Orthorhombic Ba4AuCrO6 from first principles

The starting structure is that of Ba4AgAuO6 (Cmcm), with Ag replaced by Cr.

Method
VASP relaxed the atoms and the lattice in PBE+U, with PBE PAW potentials (O, Cr_pv, Ba_sv_GW, Au), a 520 eV cutoff, Gaussian smearing of 0.05 eV, U = 3.7 eV on Cr d and 4×4×2 k-points along the computed cell's own vectors. r2SCAN was run once at that geometry, with no U, from the same starting spins. Its potential for Cr has the 3p shell in the core. The spins are collinear and spin–orbit coupling is left out, so no moment has an orbital part. An atom's moment is the part within a sphere round it, so the atoms' moments needn't add up to the cell's. In a test, such moments on V to Ni lay typically 0.2 to 0.4 μB from measured ordered moments. In a test, a search of spin orders like the one below ended with antiparallel spins for three in four known antiferromagnets, and with parallel ones for seven in eight ferromagnets.

Computing times, on virtual CPUs of a shared server
Method | k-points | Work | Runs | Total CPU time
PBE+U (VASP) | 4×4×2 | 1 cell of 24 atoms, relaxed | 6 | 4 h
r2SCAN (VASP) | 4×4×2 | 1 cell of 24 atoms, fixed geometry | 1 | 91 min
A total includes any relaxation, mostly from another method's geometry, and further runs for band edges, spin states, other properties or references, whose cells and meshes can differ.

A machine-learned potential finds that the relaxed structure, once disturbed, distorts and gains about 6 meV per atom or more. The PBE+U formation energy is against the pure elements, each relaxed by the same method but with no U on Cr. It includes the fitted corrections of Wang et al. (2021) that the Materials Project uses: −0.687 eV for each O and −1.999 eV for each Cr. In a test on known compounds, such values lay typically 0.05 eV per atom from measured enthalpies, and over 0.18 in one case of ten. It doesn't show whether the crystal is stable against other compounds.

Results
Property | Method and value
Net spin moment of the 24-atom cell | PBE+U gives 0.00 μB, r2SCAN gives 0.00 μB
Formation energy | PBE+U gives −2.417 eV/atom
Volume | PBE+U gives 19.32 Å³ per atom

In PBE+U the state given has antiparallel spins that cancel, and a gap at the computed k-points. Its spins started with sizes of 4 μB on Cr. The crystal was first relaxed from a start with parallel spins, and one other pattern of signs was then tried at that geometry. That lay 3 meV per atom of Cr below the first state, so it was relaxed in its turn and is the one given. The first had parallel spins, with a net moment of 6.00 μB for this cell. So small a difference leaves the true order open. The relaxation kept the symmetry of the atoms and their starting spins. Any distortions of under 0.02 Å were then averaged out.

Structure
The crystal is orthorhombic (Cmcm). Its 24-atom cell in POSCAR format:
Ba4AuCrO6
1.0
6.4948 -2.953 0
6.4948 2.953 0
0 0 12.0892
O Cr Ba Au
12 2 8 2
Direct
0.5159 0.7906 0.25
0.8427 0.8427 0.5
0.2094 0.4841 0.25
0.6245 0.3755 0.367
0.8427 0.8427 0
0.1573 0.1573 0
0.7906 0.5159 0.75
0.4841 0.2094 0.75
0.6245 0.3755 0.133
0.1573 0.1573 0.5
0.3755 0.6245 0.633
0.3755 0.6245 0.867
0.426 0.574 0.25
0.574 0.426 0.75
0.9387 0.7658 0.75
0.3532 0.3532 0.5
0.0613 0.2342 0.25
0.2342 0.0613 0.75
0.7658 0.9387 0.25
0.6468 0.6468 0
0.6468 0.6468 0.5
0.3532 0.3532 0
0 0 0
0 0 0.5

Spin moments in μB, in the same order of atoms:
PBE+U: 0.00 0.00 0.00 −0.04 0.00 0.00 0.00 0.00 −0.04 0.00 0.04 0.04 2.88 −2.88 −0.01 0.00 0.01 −0.01 0.01 0.00 0.00 0.00 0.00 0.00
r2SCAN: 0.02 0.00 0.02 −0.01 0.00 0.00 −0.02 −0.02 −0.01 0.00 0.01 0.01 2.72 −2.72 −0.01 0.00 0.01 −0.01 0.01 0.00 0.00 0.00 0.00 0.00